Relaxed structures: CaHf2W2S6

Hydrostatic pressure was applied to CaHf2W2S6. The atoms and the lattice relaxed at each pressure.

CaHf2W2S6 (P4/mmm), at 5 GPa, relaxed in PBEsol (VASP):
{"group": "P4/mmm", "cell": {"a": 4.738, "c": 8.885}, "sites": [["Ca", "1a", 0, 0, 0], ["Hf", "2h", 0.5, 0.5, 0.2848], ["S", "1b", 0, 0, 0.5], ["S", "1c", 0.5, 0.5, 0], ["S", "4i", 0, 0.5, 0.2292], ["W", "2e", 0, 0.5, 0.5]]}

CaHf2W2S6 (P4/mmm), at 10 GPa, relaxed in PBEsol (VASP):
{"group": "P4/mmm", "cell": {"a": 4.696, "c": 8.705}, "sites": [["Ca", "1a", 0, 0, 0], ["Hf", "2h", 0.5, 0.5, 0.2857], ["S", "1b", 0, 0, 0.5], ["S", "1c", 0.5, 0.5, 0], ["S", "4i", 0, 0.5, 0.2243], ["W", "2e", 0, 0.5, 0.5]]}

CaHf2W2S6 (P4/mmm), at 15 GPa, relaxed in PBEsol (VASP):
{"group": "P4/mmm", "cell": {"a": 4.66, "c": 8.54}, "sites": [["Ca", "1a", 0, 0, 0], ["Hf", "2h", 0.5, 0.5, 0.2865], ["S", "1b", 0, 0, 0.5], ["S", "1c", 0.5, 0.5, 0], ["S", "4i", 0, 0.5, 0.2195], ["W", "2e", 0, 0.5, 0.5]]}
